Relaxed structures: Mg3Ag4Al

In Mg3Ag4Al, one Mg atom in 15 (14-fold site) was replaced by Ca or Cd. All runs used one cell of 40 atoms, in which the atoms and the lattice relaxed.

Mg3Ag4Al (I4/mmm), relaxed in HSE06:
{"group": "I4/mmm", "cell": {"a": 4.646, "c": 13.156}, "sites": [["Ag", "8g", 0, 0.5, 0.1205], ["Al", "2b", 0, 0, 0.5], ["Mg", "2a", 0, 0, 0], ["Mg", "4e", 0, 0, 0.2534]]}

Mg3Ag4Al (I4/mmm), relaxed in HSE12s:
{"group": "I4/mmm", "cell": {"a": 4.656, "c": 13.181}, "sites": [["Ag", "8g", 0, 0.5, 0.1206], ["Al", "2b", 0, 0, 0.5], ["Mg", "2a", 0, 0, 0], ["Mg", "4e", 0, 0, 0.2536]]}

Ca substituting for Mg (14-fold site) in Mg3Ag4Al (I4/mmm), 1 in 15, relaxed in r2SCAN:
{"group": "I4", "cell": {"a": 10.369, "c": 13.214}, "sites": [["Ag", "4b", 0, 0.5, 0.2181], ["Ag", "4b", 0, 0.5, 0.4809], ["Ag", "8c", 0.1007, 0.8007, 0.2208], ["Ag", "8c", 0.1009, 0.8002, 0.4797], ["Ag", "8c", 0.1047, 0.7927, 0.7162], ["Ag", "8c", 0.1064, 0.7898, 0.9833], ["Al", "2a", 0, 0, 0.1011], ["Al", "8c", 0.0964, 0.2979, 0.6028], ["Ca", "2a", 0, 0, 0.8546], ["Mg", "2a", 0, 0, 0.3472], ["Mg", "2a", 0, 0, 0.599], ["Mg", "8c", 0.0964, 0.2974, 0.0982], ["Mg", "8c", 0.0987, 0.2998, 0.3523], ["Mg", "8c", 0.1002, 0.3037, 0.8468]]}

Ca substituting for Mg (14-fold site) in Mg3Ag4Al (I4/mmm), 1 in 15, relaxed in PBEsol:
{"group": "I4", "cell": {"a": 10.302, "c": 13.144}, "sites": [["Ag", "4b", 0, 0.5, 0.2184], ["Ag", "4b", 0, 0.5, 0.4807], ["Ag", "8c", 0.1009, 0.8008, 0.2203], ["Ag", "8c", 0.1011, 0.8006, 0.48], ["Ag", "8c", 0.1047, 0.7927, 0.7164], ["Ag", "8c", 0.1066, 0.7895, 0.9832], ["Al", "2a", 0, 0, 0.1], ["Al", "8c", 0.0963, 0.2981, 0.6026], ["Ca", "2a", 0, 0, 0.8545], ["Mg", "2a", 0, 0, 0.3478], ["Mg", "2a", 0, 0, 0.6], ["Mg", "8c", 0.0964, 0.2978, 0.0982], ["Mg", "8c", 0.0981, 0.2995, 0.3516], ["Mg", "8c", 0.1001, 0.3029, 0.8475]]}

Ca substituting for Mg (14-fold site) in Mg3Ag4Al (I4/mmm), 1 in 15, relaxed in HSE06:
{"group": "I4", "cell": {"a": 10.451, "c": 13.279}, "sites": [["Ag", "4b", 0, 0.5, 0.2183], ["Ag", "4b", 0, 0.5, 0.4804], ["Ag", "8c", 0.1007, 0.8007, 0.2209], ["Ag", "8c", 0.101, 0.8003, 0.4796], ["Ag", "8c", 0.1049, 0.7922, 0.7162], ["Ag", "8c", 0.1069, 0.7889, 0.9833], ["Al", "2a", 0, 0, 0.1011], ["Al", "8c", 0.0962, 0.2978, 0.6031], ["Ca", "2a", 0, 0, 0.8551], ["Mg", "2a", 0, 0, 0.3469], ["Mg", "2a", 0, 0, 0.5991], ["Mg", "8c", 0.0962, 0.2973, 0.0981], ["Mg", "8c", 0.0984, 0.2996, 0.3524], ["Mg", "8c", 0.1002, 0.3034, 0.8466]]}

Ca substituting for Mg (14-fold site) in Mg3Ag4Al (I4/mmm), 1 in 15, relaxed in HSE12s:
{"group": "I4", "cell": {"a": 10.474, "c": 13.305}, "sites": [["Ag", "4b", 0, 0.5, 0.2184], ["Ag", "4b", 0, 0.5, 0.4803], ["Ag", "8c", 0.1007, 0.8006, 0.2211], ["Ag", "8c", 0.101, 0.8003, 0.4794], ["Ag", "8c", 0.1049, 0.7922, 0.7162], ["Ag", "8c", 0.1069, 0.7888, 0.9833], ["Al", "2a", 0, 0, 0.1013], ["Al", "8c", 0.0962, 0.2978, 0.6031], ["Ca", "2a", 0, 0, 0.8553], ["Mg", "2a", 0, 0, 0.3467], ["Mg", "2a", 0, 0, 0.599], ["Mg", "8c", 0.0962, 0.2973, 0.0981], ["Mg", "8c", 0.0985, 0.2997, 0.3526], ["Mg", "8c", 0.1003, 0.3036, 0.8463]]}

Cd substituting for Mg (14-fold site) in Mg3Ag4Al (I4/mmm), 1 in 15, relaxed in r2SCAN:
{"group": "I4", "cell": {"a": 10.309, "c": 13.126}, "sites": [["Ag", "4b", 0, 0.5, 0.2216], ["Ag", "4b", 0, 0.5, 0.4786], ["Ag", "8c", 0.1008, 0.7996, 0.4801], ["Ag", "8c", 0.1011, 0.7995, 0.9809], ["Ag", "8c", 0.1014, 0.7999, 0.2208], ["Ag", "8c", 0.1021, 0.7968, 0.7184], ["Al", "2a", 0, 0, 0.1023], ["Al", "8c", 0.0999, 0.3009, 0.5994], ["Cd", "2a", 0, 0, 0.8497], ["Mg", "2a", 0, 0, 0.3475], ["Mg", "2a", 0, 0, 0.6006], ["Mg", "8c", 0.0982, 0.3005, 0.1001], ["Mg", "8c", 0.0991, 0.2994, 0.3534], ["Mg", "8c", 0.0994, 0.2988, 0.8468]]}

Cd substituting for Mg (14-fold site) in Mg3Ag4Al (I4/mmm), 1 in 15, relaxed in PBEsol:
{"group": "I4", "cell": {"a": 10.239, "c": 13.07}, "sites": [["Ag", "4b", 0, 0.5, 0.2217], ["Ag", "4b", 0, 0.5, 0.4784], ["Ag", "8c", 0.1009, 0.7996, 0.4803], ["Ag", "8c", 0.101, 0.7997, 0.9811], ["Ag", "8c", 0.1016, 0.7998, 0.2206], ["Ag", "8c", 0.1021, 0.7969, 0.7183], ["Al", "2a", 0, 0, 0.1021], ["Al", "8c", 0.0999, 0.301, 0.5993], ["Cd", "2a", 0, 0, 0.8492], ["Mg", "2a", 0, 0, 0.3482], ["Mg", "2a", 0, 0, 0.6009], ["Mg", "8c", 0.0981, 0.3006, 0.1001], ["Mg", "8c", 0.099, 0.2994, 0.3527], ["Mg", "8c", 0.0993, 0.2983, 0.8476]]}

Cd substituting for Mg (14-fold site) in Mg3Ag4Al (I4/mmm), 1 in 15, relaxed in HSE06:
{"group": "I4", "cell": {"a": 10.388, "c": 13.183}, "sites": [["Ag", "4b", 0, 0.5, 0.2219], ["Ag", "4b", 0, 0.5, 0.4783], ["Ag", "8c", 0.101, 0.7997, 0.48], ["Ag", "8c", 0.1014, 0.7989, 0.981], ["Ag", "8c", 0.1016, 0.8, 0.2207], ["Ag", "8c", 0.1022, 0.7967, 0.7185], ["Al", "2a", 0, 0, 0.1018], ["Al", "8c", 0.0998, 0.3009, 0.5993], ["Cd", "2a", 0, 0, 0.8504], ["Mg", "2a", 0, 0, 0.3472], ["Mg", "2a", 0, 0, 0.601], ["Mg", "8c", 0.0981, 0.3006, 0.1001], ["Mg", "8c", 0.0988, 0.2993, 0.3536], ["Mg", "8c", 0.0994, 0.2985, 0.8466]]}

Cd substituting for Mg (14-fold site) in Mg3Ag4Al (I4/mmm), 1 in 15, relaxed in HSE12s:
{"group": "I4", "cell": {"a": 10.411, "c": 13.207}, "sites": [["Ag", "4b", 0, 0.5, 0.2219], ["Ag", "4b", 0, 0.5, 0.4782], ["Ag", "8c", 0.101, 0.7997, 0.4799], ["Ag", "8c", 0.1013, 0.799, 0.9808], ["Ag", "8c", 0.1015, 0.8001, 0.2208], ["Ag", "8c", 0.1021, 0.7968, 0.7186], ["Al", "2a", 0, 0, 0.1018], ["Al", "8c", 0.0998, 0.3009, 0.5993], ["Cd", "2a", 0, 0, 0.8506], ["Mg", "2a", 0, 0, 0.347], ["Mg", "2a", 0, 0, 0.6008], ["Mg", "8c", 0.0981, 0.3006, 0.1002], ["Mg", "8c", 0.0989, 0.2994, 0.3538], ["Mg", "8c", 0.0994, 0.2986, 0.8463]]}
